Relaxed structures: Pt4Cu2Al9

In Pt4Cu2Al9, one Al atom in 27 (site 6 of 9) was replaced by Ga, In or Hg. All runs used one cell of 45 atoms, in which the atoms and the lattice relaxed.

Pt4Cu2Al9 (P3m1), relaxed in r2SCAN:
{"group": "P3m1", "cell": {"a": 4.207, "c": 15.258}, "sites": [["Al", "1a", 0, 0, 0.0041], ["Al", "1a", 0, 0, 0.3327], ["Al", "1a", 0, 0, 0.6726], ["Al", "1b", "1/3", "2/3", 0.1147], ["Al", "1b", "1/3", "2/3", 0.4532], ["Al", "1b", "1/3", "2/3", 0.785], ["Al", "1c", "2/3", "1/3", 0.2137], ["Al", "1c", "2/3", "1/3", 0.5507], ["Al", "1c", "2/3", "1/3", 0.8806], ["Cu", "1b", "1/3", "2/3", 0.6154], ["Cu", "1b", "1/3", "2/3", 0.9454], ["Pt", "1b", "1/3", "2/3", 0.2771], ["Pt", "1c", "2/3", "1/3", 0.0474], ["Pt", "1c", "2/3", "1/3", 0.3901], ["Pt", "1c", "2/3", "1/3", 0.7174]]}

Pt4Cu2Al9 (P3m1), relaxed in PBEsol:
{"group": "P3m1", "cell": {"a": 4.199, "c": 15.244}, "sites": [["Al", "1a", 0, 0, 0.0034], ["Al", "1a", 0, 0, 0.3328], ["Al", "1a", 0, 0, 0.6723], ["Al", "1b", "1/3", "2/3", 0.115], ["Al", "1b", "1/3", "2/3", 0.4536], ["Al", "1b", "1/3", "2/3", 0.7854], ["Al", "1c", "2/3", "1/3", 0.2136], ["Al", "1c", "2/3", "1/3", 0.5505], ["Al", "1c", "2/3", "1/3", 0.8804], ["Cu", "1b", "1/3", "2/3", 0.6159], ["Cu", "1b", "1/3", "2/3", 0.9458], ["Pt", "1b", "1/3", "2/3", 0.2778], ["Pt", "1c", "2/3", "1/3", 0.0471], ["Pt", "1c", "2/3", "1/3", 0.3895], ["Pt", "1c", "2/3", "1/3", 0.7169]]}

Pt4Cu2Al9 (P3m1), relaxed in HSE06:
{"group": "P3m1", "cell": {"a": 4.22, "c": 15.238}, "sites": [["Al", "1a", 0, 0, 0.0088], ["Al", "1a", 0, 0, 0.3318], ["Al", "1a", 0, 0, 0.6763], ["Al", "1b", "1/3", "2/3", 0.2128], ["Al", "1b", "1/3", "2/3", 0.5493], ["Al", "1b", "1/3", "2/3", 0.8794], ["Al", "1c", "2/3", "1/3", 0.1152], ["Al", "1c", "2/3", "1/3", 0.4521], ["Al", "1c", "2/3", "1/3", 0.7848], ["Cu", "1c", "2/3", "1/3", 0.6158], ["Cu", "1c", "2/3", "1/3", 0.9464], ["Pt", "1b", "1/3", "2/3", 0.0457], ["Pt", "1b", "1/3", "2/3", 0.3883], ["Pt", "1b", "1/3", "2/3", 0.7155], ["Pt", "1c", "2/3", "1/3", 0.2777]]}

Ga substituting for Al (site 6 of 9) in Pt4Cu2Al9 (P3m1), 1 in 27, relaxed in r2SCAN:
{"group": "P31m", "cell": {"a": 7.288, "c": 15.259}, "sites": [["Al", "1a", 0, 0, 0.1194], ["Al", "1a", 0, 0, 0.7864], ["Al", "2b", "1/3", "2/3", 0.1193], ["Al", "2b", "1/3", "2/3", 0.4493], ["Al", "2b", "1/3", "2/3", 0.7864], ["Al", "3c", 0, 0.3333, 0.9959], ["Al", "3c", 0, 0.3335, 0.3267], ["Al", "3c", 0, 0.3335, 0.6677], ["Al", "3c", 0, 0.6666, 0.5468], ["Al", "3c", 0, 0.6666, 0.8853], ["Al", "3c", 0, 0.6666, 0.2149], ["Cu", "3c", 0, 0.6651, 0.3845], ["Cu", "3c", 0, 0.6666, 0.0546], ["Ga", "1a", 0, 0, 0.4496], ["Pt", "1a", 0, 0, 0.2821], ["Pt", "1a", 0, 0, 0.6118], ["Pt", "1a", 0, 0, 0.9526], ["Pt", "2b", "1/3", "2/3", 0.2825], ["Pt", "2b", "1/3", "2/3", 0.6099], ["Pt", "2b", "1/3", "2/3", 0.9527], ["Pt", "3c", 0, 0.6662, 0.723]]}

Ga substituting for Al (site 6 of 9) in Pt4Cu2Al9 (P3m1), 1 in 27, relaxed in PBEsol:
{"group": "P31m", "cell": {"a": 7.275, "c": 15.245}, "sites": [["Al", "1a", 0, 0, 0.1196], ["Al", "1a", 0, 0, 0.7865], ["Al", "2b", "1/3", "2/3", 0.1196], ["Al", "2b", "1/3", "2/3", 0.4495], ["Al", "2b", "1/3", "2/3", 0.7865], ["Al", "3c", 0, "1/3", 0.9966], ["Al", "3c", 0, 0.3334, 0.3271], ["Al", "3c", 0, 0.3335, 0.6675], ["Al", "3c", 0, 0.6666, 0.2145], ["Al", "3c", 0, 0.6666, 0.885], ["Al", "3c", 0, 0.6667, 0.5463], ["Cu", "3c", 0, 0.6652, 0.384], ["Cu", "3c", 0, 0.6666, 0.0542], ["Ga", "1a", 0, 0, 0.4498], ["Pt", "1a", 0, 0, 0.2826], ["Pt", "1a", 0, 0, 0.6122], ["Pt", "1a", 0, 0, 0.9529], ["Pt", "2b", "1/3", "2/3", 0.283], ["Pt", "2b", "1/3", "2/3", 0.6105], ["Pt", "2b", "1/3", "2/3", 0.9529], ["Pt", "3c", 0, 0.6663, 0.7223]]}

Ga substituting for Al (site 6 of 9) in Pt4Cu2Al9 (P3m1), 1 in 27, relaxed in HSE06:
{"group": "P31m", "cell": {"a": 7.311, "c": 15.242}, "sites": [["Al", "1a", 0, 0, 0.2128], ["Al", "1a", 0, 0, 0.8795], ["Al", "2b", "1/3", "2/3", 0.2127], ["Al", "2b", "1/3", "2/3", 0.5493], ["Al", "2b", "1/3", "2/3", 0.8795], ["Al", "3c", 0, 0.3333, 0.0089], ["Al", "3c", 0, 0.3334, 0.6771], ["Al", "3c", 0, 0.3334, 0.3313], ["Al", "3c", 0, 0.6664, 0.4521], ["Al", "3c", 0, 0.6666, 0.1152], ["Al", "3c", 0, 0.6666, 0.7849], ["Cu", "3c", 0, 0.665, 0.6159], ["Cu", "3c", 0, 0.6665, 0.9464], ["Ga", "1a", 0, 0, 0.5491], ["Pt", "1a", 0, 0, 0.0458], ["Pt", "1a", 0, 0, 0.3864], ["Pt", "1a", 0, 0, 0.7163], ["Pt", "2b", "1/3", "2/3", 0.0457], ["Pt", "2b", "1/3", "2/3", 0.3883], ["Pt", "2b", "1/3", "2/3", 0.7156], ["Pt", "3c", 0, 0.6661, 0.2776]]}

In substituting for Al (site 6 of 9) in Pt4Cu2Al9 (P3m1), 1 in 27, relaxed in r2SCAN:
{"group": "P31m", "cell": {"a": 7.302, "c": 15.348}, "sites": [["Al", "1a", 0, 0, 0.2118], ["Al", "1a", 0, 0, 0.8834], ["Al", "2b", "1/3", "2/3", 0.2127], ["Al", "2b", "1/3", "2/3", 0.5506], ["Al", "2b", "1/3", "2/3", 0.881], ["Al", "3c", 0, 0.3313, 0.6774], ["Al", "3c", 0, 0.3331, 0.0046], ["Al", "3c", 0, 0.3333, 0.3303], ["Al", "3c", 0, 0.6612, 0.4508], ["Al", "3c", 0, 0.6655, 0.1141], ["Al", "3c", 0, 0.6656, 0.7863], ["Cu", "3c", 0, 0.6554, 0.6162], ["Cu", "3c", 0, 0.6653, 0.9459], ["In", "1a", 0, 0, 0.5502], ["Pt", "1a", 0, 0, 0.0479], ["Pt", "1a", 0, 0, 0.3806], ["Pt", "1a", 0, 0, 0.7248], ["Pt", "2b", "1/3", "2/3", 0.047], ["Pt", "2b", "1/3", "2/3", 0.3896], ["Pt", "2b", "1/3", "2/3", 0.718], ["Pt", "3c", 0, 0.6638, 0.2755]]}

In substituting for Al (site 6 of 9) in Pt4Cu2Al9 (P3m1), 1 in 27, relaxed in PBEsol:
{"group": "P31m", "cell": {"a": 7.287, "c": 15.332}, "sites": [["Al", "1a", 0, 0, 0.2118], ["Al", "1a", 0, 0, 0.8833], ["Al", "2b", "1/3", "2/3", 0.2126], ["Al", "2b", "1/3", "2/3", 0.5503], ["Al", "2b", "1/3", "2/3", 0.8808], ["Al", "3c", 0, 0.331, 0.677], ["Al", "3c", 0, 0.333, 0.0038], ["Al", "3c", 0, 0.3334, 0.3305], ["Al", "3c", 0, 0.6616, 0.4513], ["Al", "3c", 0, 0.6655, 0.7867], ["Al", "3c", 0, 0.6656, 0.1144], ["Cu", "3c", 0, 0.6555, 0.6166], ["Cu", "3c", 0, 0.6653, 0.9464], ["In", "1a", 0, 0, 0.55], ["Pt", "1a", 0, 0, 0.0477], ["Pt", "1a", 0, 0, 0.3803], ["Pt", "1a", 0, 0, 0.7244], ["Pt", "2b", "1/3", "2/3", 0.0468], ["Pt", "2b", "1/3", "2/3", 0.389], ["Pt", "2b", "1/3", "2/3", 0.7174], ["Pt", "3c", 0, 0.664, 0.2762]]}

In substituting for Al (site 6 of 9) in Pt4Cu2Al9 (P3m1), 1 in 27, relaxed in HSE06:
{"group": "P31m", "cell": {"a": 7.325, "c": 15.331}, "sites": [["Al", "1a", 0, 0, 0.1175], ["Al", "1a", 0, 0, 0.7891], ["Al", "2b", "1/3", "2/3", 0.1202], ["Al", "2b", "1/3", "2/3", 0.4509], ["Al", "2b", "1/3", "2/3", 0.7882], ["Al", "3c", 0, 0.3344, 0.2139], ["Al", "3c", 0, 0.3346, 0.8853], ["Al", "3c", 0, 0.3386, 0.5504], ["Al", "3c", 0, 0.667, 0.6707], ["Al", "3c", 0, 0.667, 0.9905], ["Al", "3c", 0, 0.6688, 0.319], ["Cu", "3c", 0, 0.335, 0.053], ["Cu", "3c", 0, 0.3443, 0.3834], ["In", "1a", 0, 0, 0.4511], ["Pt", "1a", 0, 0, 0.2765], ["Pt", "1a", 0, 0, 0.6213], ["Pt", "1a", 0, 0, 0.9537], ["Pt", "2b", "1/3", "2/3", 0.284], ["Pt", "2b", "1/3", "2/3", 0.6121], ["Pt", "2b", "1/3", "2/3", 0.9547], ["Pt", "3c", 0, 0.3367, 0.724]]}

Hg substituting for Al (site 6 of 9) in Pt4Cu2Al9 (P3m1), 1 in 27, relaxed in r2SCAN:
{"group": "P31m", "cell": {"a": 7.289, "c": 15.39}, "sites": [["Al", "1a", 0, 0, 0.116], ["Al", "1a", 0, 0, 0.7883], ["Al", "2b", "1/3", "2/3", 0.1191], ["Al", "2b", "1/3", "2/3", 0.4499], ["Al", "2b", "1/3", "2/3", 0.787], ["Al", "3c", 0, 0.3321, 0.5489], ["Al", "3c", 0, 0.3346, 0.2136], ["Al", "3c", 0, 0.335, 0.8856], ["Al", "3c", 0, 0.6658, 0.6691], ["Al", "3c", 0, 0.6672, 0.9957], ["Al", "3c", 0, 0.672, 0.3236], ["Cu", "3c", 0, 0.3353, 0.054], ["Cu", "3c", 0, 0.3488, 0.3831], ["Hg", "1a", 0, 0, 0.4496], ["Pt", "1a", 0, 0, 0.2732], ["Pt", "1a", 0, 0, 0.6228], ["Pt", "1a", 0, 0, 0.9519], ["Pt", "2b", "1/3", "2/3", 0.2821], ["Pt", "2b", "1/3", "2/3", 0.6101], ["Pt", "2b", "1/3", "2/3", 0.9531], ["Pt", "3c", 0, 0.3375, 0.7249]]}

Hg substituting for Al (site 6 of 9) in Pt4Cu2Al9 (P3m1), 1 in 27, relaxed in PBEsol:
{"group": "P31m", "cell": {"a": 7.274, "c": 15.371}, "sites": [["Al", "1a", 0, 0, 0.2116], ["Al", "1a", 0, 0, 0.8839], ["Al", "2b", "1/3", "2/3", 0.2129], ["Al", "2b", "1/3", "2/3", 0.5498], ["Al", "2b", "1/3", "2/3", 0.8807], ["Al", "3c", 0, 0.3275, 0.6752], ["Al", "3c", 0, 0.3328, 0.0039], ["Al", "3c", 0, 0.3342, 0.3312], ["Al", "3c", 0, 0.665, 0.1147], ["Al", "3c", 0, 0.6651, 0.7865], ["Al", "3c", 0, 0.6688, 0.4517], ["Cu", "3c", 0, 0.6512, 0.6173], ["Cu", "3c", 0, 0.6646, 0.9465], ["Hg", "1a", 0, 0, 0.5504], ["Pt", "1a", 0, 0, 0.0479], ["Pt", "1a", 0, 0, 0.3772], ["Pt", "1a", 0, 0, 0.7265], ["Pt", "2b", "1/3", "2/3", 0.0467], ["Pt", "2b", "1/3", "2/3", 0.3894], ["Pt", "2b", "1/3", "2/3", 0.7172], ["Pt", "3c", 0, 0.6627, 0.2759]]}

Hg substituting for Al (site 6 of 9) in Pt4Cu2Al9 (P3m1), 1 in 27, relaxed in HSE06:
{"group": "P31m", "cell": {"a": 7.309, "c": 15.381}, "sites": [["Al", "1a", 0, 0, 0.2108], ["Al", "1a", 0, 0, 0.8832], ["Al", "2b", "1/3", "2/3", 0.2122], ["Al", "2b", "1/3", "2/3", 0.5485], ["Al", "2b", "1/3", "2/3", 0.8797], ["Al", "3c", 0, 0.3318, 0.45], ["Al", "3c", 0, 0.3348, 0.7863], ["Al", "3c", 0, 0.3352, 0.1148], ["Al", "3c", 0, 0.6662, 0.3302], ["Al", "3c", 0, 0.6673, 0.0087], ["Al", "3c", 0, 0.672, 0.6798], ["Cu", "3c", 0, 0.3358, 0.947], ["Cu", "3c", 0, 0.3481, 0.6171], ["Hg", "1a", 0, 0, 0.5493], ["Pt", "1a", 0, 0, 0.0467], ["Pt", "1a", 0, 0, 0.3756], ["Pt", "1a", 0, 0, 0.726], ["Pt", "2b", "1/3", "2/3", 0.0454], ["Pt", "2b", "1/3", "2/3", 0.3881], ["Pt", "2b", "1/3", "2/3", 0.7159], ["Pt", "3c", 0, 0.3381, 0.2756]]}
